Relaxed structures: Mg4ZnSSeTe3

In Mg4ZnSSeTe3, every Mg atom was replaced by Mn, Cd or Hg. Each began in the structure of Mg4ZnSSeTe3, and the atoms and the lattice relaxed within its symmetry.

Mg4ZnSSeTe3 (Cm), relaxed in r2SCAN (our DFT code):
{"group": "Cm", "cell": {"a": 14.47, "b": 4.323, "c": 10.648, "beta": 120.17}, "sites": [["Mg", "2a", 0.0144, 0, 0.5309], ["Mg", "2a", 0.1913, 0, 0.2606], ["Mg", "2a", 0.2951, 0.5, 0.6956], ["Mg", "2a", 0.38, 0, 0.0968], ["S", "2a", 0.19, 0, 0.0279], ["Se", "2a", 0.1093, 0.5, 0.6746], ["Te", "2a", 0.2977, 0.5, 0.4373], ["Te", "2a", 0.4126, 0, 0.8591], ["Te", "2a", 0.498, 0.5, 0.2588], ["Zn", "2a", 0.1114, 0.5, 0.9084]]}

Mg4ZnSSeTe3 (Cm), relaxed in PBEsol (our DFT code):
{"group": "Cm", "cell": {"a": 14.419, "b": 4.292, "c": 10.61, "beta": 120.17}, "sites": [["Mg", "2a", 0.1205, 0.5, 0.9033], ["Mg", "2a", 0.2046, 0, 0.3046], ["Mg", "2a", 0.3096, 0.5, 0.7414], ["Mg", "2a", 0.4856, 0.5, 0.4682], ["S", "2a", 0.3111, 0.5, 0.9744], ["Se", "2a", 0.3901, 0, 0.3238], ["Te", "2a", 0.0017, 0, 0.74], ["Te", "2a", 0.086, 0.5, 0.1397], ["Te", "2a", 0.2027, 0, 0.5636], ["Zn", "2a", 0.3881, 0, 0.0911]]}

Mg4ZnSSeTe3 (Cm), relaxed in r2SCAN+D4 (our DFT code):
{"group": "Cm", "cell": {"a": 14.421, "b": 4.306, "c": 10.61, "beta": 120.21}, "sites": [["Mg", "2a", 0.12, 0.5, 0.9033], ["Mg", "2a", 0.205, 0, 0.3047], ["Mg", "2a", 0.3089, 0.5, 0.7397], ["Mg", "2a", 0.4855, 0.5, 0.4688], ["S", "2a", 0.3101, 0.5, 0.9724], ["Se", "2a", 0.3906, 0, 0.3253], ["Te", "2a", 0.002, 0, 0.7409], ["Te", "2a", 0.0873, 0.5, 0.1408], ["Te", "2a", 0.2023, 0, 0.5629], ["Zn", "2a", 0.3883, 0, 0.0913]]}

Mg4ZnSSeTe3 (Cm), relaxed in HSE06 (our DFT code):
{"group": "Cm", "cell": {"a": 14.475, "b": 4.326, "c": 10.657, "beta": 120.05}, "sites": [["Mg", "2a", 0.0142, 0, 0.5297], ["Mg", "2a", 0.192, 0, 0.2617], ["Mg", "2a", 0.2949, 0.5, 0.6955], ["Mg", "2a", 0.3803, 0, 0.0973], ["S", "2a", 0.1906, 0, 0.0292], ["Se", "2a", 0.1087, 0.5, 0.6733], ["Te", "2a", 0.2979, 0.5, 0.4377], ["Te", "2a", 0.4117, 0, 0.8588], ["Te", "2a", 0.4982, 0.5, 0.2584], ["Zn", "2a", 0.1114, 0.5, 0.9084]]}

Mg4ZnSSeTe3 (Cm), relaxed in CAM-B3LYP (our DFT code):
{"group": "Cm", "cell": {"a": 14.45, "b": 4.328, "c": 10.647, "beta": 119.94}, "sites": [["Mg", "2a", 0.0138, 0, 0.5282], ["Mg", "2a", 0.1929, 0, 0.264], ["Mg", "2a", 0.2952, 0.5, 0.6959], ["Mg", "2a", 0.3811, 0, 0.0976], ["S", "2a", 0.1917, 0, 0.0313], ["Se", "2a", 0.1084, 0.5, 0.6721], ["Te", "2a", 0.2983, 0.5, 0.4386], ["Te", "2a", 0.4105, 0, 0.8577], ["Te", "2a", 0.498, 0.5, 0.2573], ["Zn", "2a", 0.1101, 0.5, 0.9072]]}

Mg4ZnSSeTe3 (Cm), relaxed in WC (SIESTA):
{"group": "Cm", "cell": {"a": 14.542, "b": 4.33, "c": 10.679, "beta": 120.35}, "sites": [["Mg", "2a", 0.0141, 0, 0.5315], ["Mg", "2a", 0.1905, 0, 0.2588], ["Mg", "2a", 0.2957, 0.5, 0.6956], ["Mg", "2a", 0.3795, 0, 0.0977], ["S", "2a", 0.1885, 0, 0.025], ["Se", "2a", 0.1098, 0.5, 0.6751], ["Te", "2a", 0.2973, 0.5, 0.4362], ["Te", "2a", 0.4138, 0, 0.861], ["Te", "2a", 0.4985, 0.5, 0.2599], ["Zn", "2a", 0.1124, 0.5, 0.9092]]}

Mn4ZnSSeTe3 (Cm), spin-polarized, not the ground state, relaxed in PBEsol (our DFT code):
{"group": "Cm", "cell": {"a": 14.087, "b": 4.147, "c": 10.402, "beta": 119.53}, "sites": [["Mn", "2a", 0.0147, 0, 0.5279], ["Mn", "2a", 0.1929, 0, 0.2605], ["Mn", "2a", 0.2924, 0.5, 0.6926], ["Mn", "2a", 0.3792, 0, 0.0971], ["S", "2a", 0.1924, 0, 0.032], ["Se", "2a", 0.1077, 0.5, 0.6716], ["Te", "2a", 0.0006, 0, 0.2595], ["Te", "2a", 0.2992, 0.5, 0.4388], ["Te", "2a", 0.4089, 0, 0.8593], ["Zn", "2a", 0.1119, 0.5, 0.9107]]}

Mn4ZnSSeTe3 (Cm), spin-polarized, not the ground state, relaxed in HSE06 (our DFT code):
{"group": "Cm", "cell": {"a": 14.421, "b": 4.297, "c": 10.618, "beta": 119.95}, "sites": [["Mn", "2a", 0.0143, 0, 0.5285], ["Mn", "2a", 0.1925, 0, 0.2621], ["Mn", "2a", 0.2946, 0.5, 0.6952], ["Mn", "2a", 0.38, 0, 0.0971], ["S", "2a", 0.191, 0, 0.03], ["Se", "2a", 0.1085, 0.5, 0.6729], ["Te", "2a", 0.2985, 0.5, 0.4384], ["Te", "2a", 0.4107, 0, 0.8589], ["Te", "2a", 0.4988, 0.5, 0.2582], ["Zn", "2a", 0.1111, 0.5, 0.9089]]}

ZnCd4SSeTe3 (Cm), relaxed in r2SCAN (our DFT code) (doubtful: two programs disagree under PBEsol):
{"group": "Cm", "cell": {"a": 14.687, "b": 4.391, "c": 10.821, "beta": 119.98}, "sites": [["Cd", "2a", 0.014, 0, 0.5311], ["Cd", "2a", 0.1905, 0, 0.2602], ["Cd", "2a", 0.2983, 0.5, 0.6976], ["Cd", "2a", 0.3799, 0, 0.0957], ["S", "2a", 0.1849, 0, 0.0204], ["Se", "2a", 0.1106, 0.5, 0.6801], ["Te", "2a", 0.2971, 0.5, 0.437], ["Te", "2a", 0.4157, 0, 0.8607], ["Te", "2a", 0.4974, 0.5, 0.2589], ["Zn", "2a", 0.1117, 0.5, 0.9083]]}

ZnCd4SSeTe3 (Cm), relaxed in PBEsol (our DFT code) (doubtful: two programs disagree under PBEsol):
{"group": "Cm", "cell": {"a": 14.538, "b": 4.35, "c": 10.717, "beta": 119.88}, "sites": [["Cd", "2a", 0.1202, 0.5, 0.904], ["Cd", "2a", 0.2018, 0, 0.3025], ["Cd", "2a", 0.3091, 0.5, 0.7395], ["Cd", "2a", 0.486, 0.5, 0.4695], ["S", "2a", 0.3151, 0.5, 0.9795], ["Se", "2a", 0.3897, 0, 0.3205], ["Te", "2a", 0.0025, 0, 0.7413], ["Te", "2a", 0.0847, 0.5, 0.1392], ["Te", "2a", 0.2029, 0, 0.5631], ["Zn", "2a", 0.3881, 0, 0.0908]]}

ZnCd4SSeTe3 (Cm), relaxed in HSE06 (our DFT code):
{"group": "Cm", "cell": {"a": 14.708, "b": 4.402, "c": 10.838, "beta": 119.87}, "sites": [["Cd", "2a", 0.0134, 0, 0.5294], ["Cd", "2a", 0.1914, 0, 0.2622], ["Cd", "2a", 0.2981, 0.5, 0.6979], ["Cd", "2a", 0.3805, 0, 0.096], ["S", "2a", 0.186, 0, 0.0225], ["Se", "2a", 0.1098, 0.5, 0.6782], ["Te", "2a", 0.2973, 0.5, 0.4377], ["Te", "2a", 0.4147, 0, 0.86], ["Te", "2a", 0.4973, 0.5, 0.258], ["Zn", "2a", 0.1115, 0.5, 0.9081]]}

ZnHg4SSeTe3 (Cm), relaxed in PBEsol (our DFT code):
{"group": "Cm", "cell": {"a": 14.576, "b": 4.369, "c": 10.753, "beta": 119.75}, "sites": [["Hg", "2a", 0.0135, 0, 0.5323], ["Hg", "2a", 0.1884, 0, 0.259], ["Hg", "2a", 0.3012, 0.5, 0.6972], ["Hg", "2a", 0.3797, 0, 0.096], ["S", "2a", 0.1836, 0, 0.0188], ["Se", "2a", 0.112, 0.5, 0.6812], ["Te", "2a", 0.2962, 0.5, 0.4353], ["Te", "2a", 0.4163, 0, 0.8616], ["Te", "2a", 0.4963, 0.5, 0.2593], ["Zn", "2a", 0.1128, 0.5, 0.9094]]}

ZnHg4SSeTe3 (Cm), relaxed in r2SCAN+D4 (our DFT code):
{"group": "Cm", "cell": {"a": 14.652, "b": 4.386, "c": 10.811, "beta": 119.88}, "sites": [["Hg", "2a", 0.0136, 0, 0.5347], ["Hg", "2a", 0.1866, 0, 0.2568], ["Hg", "2a", 0.3021, 0.5, 0.6962], ["Hg", "2a", 0.3798, 0, 0.0963], ["S", "2a", 0.1832, 0, 0.0176], ["Se", "2a", 0.1131, 0.5, 0.6828], ["Te", "2a", 0.296, 0.5, 0.4341], ["Te", "2a", 0.4168, 0, 0.8621], ["Te", "2a", 0.4963, 0.5, 0.2606], ["Zn", "2a", 0.1126, 0.5, 0.9089]]}

ZnHg4SSeTe3 (Cm), relaxed in HSE06 (our DFT code):
{"group": "Cm", "cell": {"a": 14.711, "b": 4.415, "c": 10.848, "beta": 119.79}, "sites": [["Hg", "2a", 0.0126, 0, 0.5301], ["Hg", "2a", 0.1899, 0, 0.2617], ["Hg", "2a", 0.3007, 0.5, 0.698], ["Hg", "2a", 0.3808, 0, 0.0966], ["S", "2a", 0.1851, 0, 0.0215], ["Se", "2a", 0.1107, 0.5, 0.6788], ["Te", "2a", 0.2965, 0.5, 0.4366], ["Te", "2a", 0.4148, 0, 0.8604], ["Te", "2a", 0.4965, 0.5, 0.258], ["Zn", "2a", 0.1123, 0.5, 0.9083]]}

ZnHg4SSeTe3 (Cm), relaxed in CAM-B3LYP (our DFT code):
{"group": "Cm", "cell": {"a": 14.733, "b": 4.428, "c": 10.866, "beta": 119.76}, "sites": [["Hg", "2a", 0.0122, 0, 0.5284], ["Hg", "2a", 0.1911, 0, 0.2639], ["Hg", "2a", 0.3013, 0.5, 0.6991], ["Hg", "2a", 0.3815, 0, 0.0973], ["S", "2a", 0.1854, 0, 0.0223], ["Se", "2a", 0.1101, 0.5, 0.6782], ["Te", "2a", 0.2967, 0.5, 0.4375], ["Te", "2a", 0.4143, 0, 0.8598], ["Te", "2a", 0.4965, 0.5, 0.2572], ["Zn", "2a", 0.1109, 0.5, 0.9065]]}

ZnHg4SSeTe3 (Cm), relaxed in WC (SIESTA):
{"group": "Cm", "cell": {"a": 14.661, "b": 4.413, "c": 10.783, "beta": 120.15}, "sites": [["Hg", "2a", 0.1211, 0.5, 0.9023], ["Hg", "2a", 0.198, 0, 0.3029], ["Hg", "2a", 0.3114, 0.5, 0.7417], ["Hg", "2a", 0.486, 0.5, 0.4665], ["S", "2a", 0.3172, 0.5, 0.9824], ["Se", "2a", 0.3875, 0, 0.32], ["Te", "2a", 0.0034, 0, 0.7407], ["Te", "2a", 0.0843, 0.5, 0.1374], ["Te", "2a", 0.2041, 0, 0.5662], ["Zn", "2a", 0.387, 0, 0.0899]]}

ZnCd4SSeTe3 (Cm), held on the lattice of Mg4ZnSSeTe3, relaxed in r2SCAN (our DFT code):
{"group": "Cm", "cell": {"a": 14.47, "b": 4.324, "c": 10.647, "beta": 120.18}, "sites": [["Cd", "2a", 0.0147, 0, 0.5333], ["Cd", "2a", 0.1891, 0, 0.2579], ["Cd", "2a", 0.2981, 0.5, 0.6961], ["Cd", "2a", 0.3795, 0, 0.0957], ["S", "2a", 0.184, 0, 0.0182], ["Se", "2a", 0.1115, 0.5, 0.6815], ["Te", "2a", 0.2969, 0.5, 0.4355], ["Te", "2a", 0.4163, 0, 0.8614], ["Te", "2a", 0.4977, 0.5, 0.2605], ["Zn", "2a", 0.1124, 0.5, 0.9101]]}

ZnCd4SSeTe3 (Cm), held on the lattice of Mg4ZnSSeTe3, relaxed in PBEsol (our DFT code):
{"group": "Cm", "cell": {"a": 14.419, "b": 4.293, "c": 10.609, "beta": 120.18}, "sites": [["Cd", "2a", 0.1207, 0.5, 0.9044], ["Cd", "2a", 0.2022, 0, 0.3039], ["Cd", "2a", 0.3103, 0.5, 0.7415], ["Cd", "2a", 0.4856, 0.5, 0.4682], ["S", "2a", 0.3157, 0.5, 0.9809], ["Se", "2a", 0.3888, 0, 0.3191], ["Te", "2a", 0.002, 0, 0.7399], ["Te", "2a", 0.084, 0.5, 0.1383], ["Te", "2a", 0.2028, 0, 0.5639], ["Zn", "2a", 0.3878, 0, 0.0898]]}

ZnCd4SSeTe3 (Cm), held on the lattice of Mg4ZnSSeTe3, relaxed in HSE06 (our DFT code):
{"group": "Cm", "cell": {"a": 14.475, "b": 4.326, "c": 10.657, "beta": 120.06}, "sites": [["Cd", "2a", 0.12, 0.5, 0.9042], ["Cd", "2a", 0.2022, 0, 0.3036], ["Cd", "2a", 0.31, 0.5, 0.7403], ["Cd", "2a", 0.4858, 0.5, 0.4685], ["S", "2a", 0.315, 0.5, 0.9797], ["Se", "2a", 0.3894, 0, 0.3203], ["Te", "2a", 0.0023, 0, 0.7404], ["Te", "2a", 0.0846, 0.5, 0.1392], ["Te", "2a", 0.2029, 0, 0.5637], ["Zn", "2a", 0.3877, 0, 0.0902]]}
